Relaxed structures: LiBiF4

Films of LiBiF4 with (101) faces were cut to different thicknesses. Each has the bulk's composition, and bare surfaces. The in-plane lattice was held at the bulk's, and all atoms relaxed.

The (101) surface of LiBiF4 (I41/a), 4.8 Å film, relaxed in HSE06:
12
Lattice="5.2879 0 0 -2.644 6.2153 0 0 0 16.5835" pbc="T T F"
F 4.506 0.213 6.353
F 3.273 3.375 6.491
Bi 2.642 1.392 6.673
Li 2.625 5.001 7.321
F 1.012 2.218 7.741
F -0.843 5.663 7.972
F 3.487 1.413 8.612
F 1.632 4.858 8.842
Li 0.019 2.075 9.262
Bi 0.002 5.684 9.91
F -0.629 3.701 10.093
F 0.782 0.648 10.23

The (101) surface of LiBiF4 (I41/a), 4.8 Å film, relaxed in PBEsol:
12
Lattice="5.2842 0 0 -2.6421 6.1859 0 0 0 16.5835" pbc="T T F"
F 4.507 0.196 6.365
F 3.297 3.347 6.483
Bi 2.64 1.36 6.671
Li 2.621 4.947 7.336
F 1.001 2.227 7.714
F -0.84 5.633 7.946
F 3.482 1.409 8.637
F 1.641 4.816 8.87
Li 0.021 2.095 9.248
Bi 0.003 5.682 9.913
F -0.655 3.696 10.1
F 0.778 0.661 10.219

The (101) surface of LiBiF4 (I41/a), 4.8 Å film, relaxed in r2SCAN:
12
Lattice="5.2644 0 0 -2.6322 6.2051 0 0 0 16.5835" pbc="T T F"
F 4.52 0.217 6.407
F 3.309 3.353 6.542
Bi 2.632 1.373 6.667
Li 2.642 4.973 7.36
F 1.01 2.234 7.724
F -0.828 5.662 7.955
F 3.461 1.402 8.629
F 1.623 4.83 8.859
Li -0.01 2.091 9.224
Bi 0 5.691 9.917
F -0.676 3.712 10.041
F 0.745 0.643 10.176

The (101) surface of LiBiF4 (I41/a), 4.8 Å film, relaxed in r2SCAN+D4:
12
Lattice="5.2468 0 0 -2.6234 6.1943 0 0 0 16.5835" pbc="T T F"
F 4.51 0.213 6.411
F 3.305 3.346 6.542
Bi 2.622 1.369 6.666
Li 2.636 4.958 7.362
F 1.002 2.238 7.721
F -0.825 5.651 7.955
F 3.448 1.401 8.629
F 1.621 4.814 8.863
Li -0.013 2.094 9.221
Bi 0.002 5.683 9.917
F -0.682 3.706 10.041
F 0.737 0.645 10.173

The (101) surface of LiBiF4 (I41/a), 9.6 Å film, relaxed in HSE06:
24
Lattice="5.2879 0 0 -2.644 6.2153 0 0 0 21.3615" pbc="T T F"
F 1.799 6.107 6.47
Bi 2.701 1.276 6.612
F 3.438 3.264 6.581
F 1.047 2.33 7.456
Li 2.731 4.837 7.457
F -0.913 5.865 7.971
F 3.619 1.383 8.514
Li 0.009 2.314 8.935
F 1.835 4.718 9.374
F -0.824 3.759 9.843
Bi -0.001 5.931 10.12
F 1.369 1.771 10.158
F 3.919 1.357 11.204
Bi 2.645 3.413 11.241
F -1.82 5.585 11.518
F 0.809 4.626 11.987
Li -0.009 0.815 12.426
F 1.668 1.746 12.847
F 3.557 3.479 13.39
F 4.241 0.798 13.905
Li -0.087 4.507 13.904
Bi 2.587 1.852 14.749
F -0.794 6.08 14.78
F 0.845 3.237 14.892

The (101) surface of LiBiF4 (I41/a), 9.6 Å film, relaxed in PBEsol:
24
Lattice="5.2842 0 0 -2.6421 6.1859 0 0 0 21.3615" pbc="T T F"
F 1.833 6.044 6.471
Bi 2.736 1.231 6.623
F 3.529 3.205 6.601
F 1.099 2.357 7.438
Li 2.732 4.75 7.484
F -0.912 5.823 7.977
F 3.657 1.335 8.547
Li 0.028 2.312 8.9
F 1.834 4.675 9.367
F -0.826 3.731 9.834
F 1.375 1.758 10.136
Bi 0.004 5.907 10.13
F 3.909 1.356 11.226
Bi 2.638 3.393 11.231
F -1.816 5.569 11.527
F 0.808 4.625 11.995
Li -0.028 0.801 12.461
F 1.627 1.779 12.814
F 3.554 3.477 13.385
F 4.185 0.756 13.924
Li -0.09 4.549 13.877
Bi 2.549 1.883 14.739
F -0.887 6.095 14.76
F 0.809 3.256 14.89

The (101) surface of LiBiF4 (I41/a), 9.6 Å film, relaxed in r2SCAN:
24
Lattice="5.2644 0 0 -2.6322 6.2051 0 0 0 21.3615" pbc="T T F"
F 1.824 6.11 6.53
Bi 2.701 1.269 6.627
F 3.473 3.248 6.636
F 1.06 2.349 7.473
Li 2.724 4.805 7.519
F -0.906 5.857 7.986
F 3.598 1.384 8.552
Li -0.001 2.305 8.935
F 1.841 4.715 9.36
F -0.809 3.755 9.832
Bi 0.001 5.93 10.132
F 1.342 1.749 10.154
F 3.922 1.375 11.208
Bi 2.631 3.398 11.23
F -1.823 5.573 11.529
F 0.791 4.614 12.001
Li 0.001 0.818 12.427
F 1.666 1.739 12.809
F 3.539 3.471 13.376
Li -0.092 4.523 13.843
F 4.205 0.774 13.889
Bi 2.564 1.854 14.734
F -0.841 6.08 14.725
F 0.808 3.218 14.831

The (101) surface of LiBiF4 (I41/a), 9.6 Å film, relaxed in r2SCAN+D4:
24
Lattice="5.2468 0 0 -2.6234 6.1943 0 0 0 21.3615" pbc="T T F"
F 1.823 6.105 6.539
Bi 2.689 1.271 6.633
F 3.474 3.244 6.642
F 1.061 2.367 7.482
Li 2.713 4.792 7.526
F -0.909 5.852 7.992
F 3.586 1.386 8.558
Li -0.003 2.302 8.937
F 1.839 4.709 9.359
F -0.804 3.749 9.831
Bi 0.001 5.921 10.134
F 1.331 1.742 10.154
F 3.916 1.376 11.207
Bi 2.622 3.391 11.227
F -1.82 5.563 11.531
F 0.785 4.603 12.003
Li 0.003 0.816 12.425
F 1.661 1.732 12.803
F 3.533 3.461 13.369
Li -0.089 4.52 13.836
F 4.186 0.751 13.879
Bi 2.558 1.847 14.728
F -0.85 6.068 14.72
F 0.8 3.207 14.823

The (101) surface of LiBiF4 (I41/a), 14.3 Å film, relaxed in HSE06:
36
Lattice="5.2879 0 0 -2.644 6.2153 0 0 0 26.1395" pbc="T T F"
F 1.806 6.119 6.471
Bi 2.708 1.278 6.618
F 3.444 3.266 6.598
F 1.048 2.329 7.453
Li 2.725 4.842 7.456
F -0.919 5.853 7.94
F 3.612 1.388 8.534
Li 0.006 2.318 8.915
F 1.824 4.74 9.359
F -0.81 3.729 9.877
Bi -0.025 5.894 10.11
F 1.331 1.768 10.176
F 3.808 1.306 11.336
Bi 2.614 3.366 11.263
F -1.798 5.602 11.574
F 0.83 4.712 11.962
Li 0.023 0.873 12.446
F 1.473 2.06 12.9
F 3.815 3.336 13.24
Li -0.023 4.523 13.694
F 4.458 0.684 14.177
F -0.846 6.01 14.566
F 1.479 4.09 14.803
Bi 2.674 2.031 14.876
F -1.331 3.628 15.964
Bi 2.669 5.717 16.029
F 0.81 1.667 16.262
F 3.464 0.656 16.78
Li -0.006 3.078 17.224
F 1.676 4.008 17.605
F -1.725 5.759 18.199
Li 2.563 0.554 18.683
F -1.048 3.067 18.687
F 1.844 2.13 19.542
Bi 2.58 4.119 19.522
F 0.838 5.493 19.669

The (101) surface of LiBiF4 (I41/a), 14.3 Å film, relaxed in PBEsol:
36
Lattice="5.2842 0 0 -2.6421 6.1859 0 0 0 26.1395" pbc="T T F"
F 1.833 6.06 6.492
Bi 2.729 1.231 6.639
F 3.528 3.204 6.62
F 1.102 2.36 7.471
Li 2.719 4.749 7.499
F -0.92 5.8 7.954
F 3.634 1.34 8.579
Li 0.023 2.287 8.915
F 1.846 4.691 9.37
F -0.803 3.683 9.888
Bi -0.017 5.867 10.125
F 1.327 1.717 10.187
F 3.81 1.282 11.344
Bi 2.619 3.35 11.264
F -1.785 5.556 11.596
F 0.849 4.695 11.977
Li 0.027 0.865 12.451
F 1.46 2.058 12.906
F 3.824 3.312 13.233
Li -0.027 4.505 13.688
F 4.435 0.675 14.162
F -0.857 6.001 14.543
F 1.475 4.089 14.796
Bi 2.665 2.021 14.876
F -1.327 3.654 15.952
Bi 2.659 5.69 16.014
F 0.803 1.688 16.251
F 3.438 0.68 16.77
Li -0.023 3.083 17.225
F 1.65 4.031 17.56
F -1.722 5.757 18.186
Li 2.566 0.622 18.641
F -1.102 3.011 18.669
F 1.756 2.167 19.519
Bi 2.555 4.14 19.501
F 0.81 5.497 19.647

The (101) surface of LiBiF4 (I41/a), 14.3 Å film, relaxed in r2SCAN:
36
Lattice="5.2644 0 0 -2.6322 6.2051 0 0 0 26.1395" pbc="T T F"
F 1.817 6.145 6.561
Bi 2.683 1.28 6.655
F 3.464 3.257 6.669
F 1.055 2.364 7.521
Li 2.704 4.817 7.535
F -0.921 5.84 7.96
F 3.561 1.398 8.6
Li -0.02 2.283 8.957
F 1.851 4.751 9.375
F -0.79 3.705 9.91
Bi -0.035 5.895 10.14
F 1.272 1.709 10.222
Bi 2.595 3.365 11.268
F 3.786 1.293 11.356
F -1.797 5.568 11.618
F 0.833 4.713 11.991
Li 0.028 0.876 12.443
F 1.454 2.063 12.919
F 3.81 3.324 13.22
Li -0.028 4.512 13.697
F 4.432 0.674 14.149
F -0.835 6.024 14.521
F 1.478 4.095 14.784
Bi 2.669 2.022 14.871
F -1.272 3.679 15.917
Bi 2.667 5.697 16
F 0.79 1.683 16.23
F 3.414 0.636 16.764
Li 0.02 3.104 17.183
F 1.703 3.989 17.54
F -1.712 5.753 18.18
Li 2.561 0.571 18.604
F -1.055 3.023 18.618
F 1.801 2.13 19.47
Bi 2.581 4.108 19.485
F 0.816 5.447 19.579

The (101) surface of LiBiF4 (I41/a), 14.3 Å film, relaxed in r2SCAN+D4:
36
Lattice="5.2468 0 0 -2.6234 6.1943 0 0 0 26.1395" pbc="T T F"
F 1.812 6.157 6.578
Bi 2.665 1.293 6.67
F 3.459 3.265 6.682
F 1.055 2.395 7.545
Li 2.688 4.817 7.549
F -0.926 5.842 7.971
F 3.541 1.411 8.615
Li -0.026 2.281 8.97
F 1.854 4.76 9.384
F -0.783 3.7 9.923
Bi -0.039 5.894 10.149
F 1.252 1.7 10.235
Bi 2.583 3.366 11.274
F 3.772 1.293 11.362
F -1.793 5.558 11.634
F 0.831 4.714 12
Li 0.027 0.877 12.444
F 1.444 2.062 12.924
F 3.803 3.315 13.216
Li -0.027 4.501 13.696
F 4.416 0.664 14.14
F -0.83 6.015 14.506
F 1.474 4.085 14.777
Bi 2.664 2.012 14.866
F -1.252 3.678 15.904
Bi 2.663 5.679 15.99
F 0.783 1.678 16.216
F 3.393 0.617 16.756
Li 0.026 3.097 17.169
F 1.706 3.967 17.524
F -1.697 5.73 18.169
Li 2.559 0.561 18.591
F -1.054 2.983 18.595
F 1.788 2.113 19.458
Bi 2.582 4.085 19.47
F 0.811 5.415 19.562
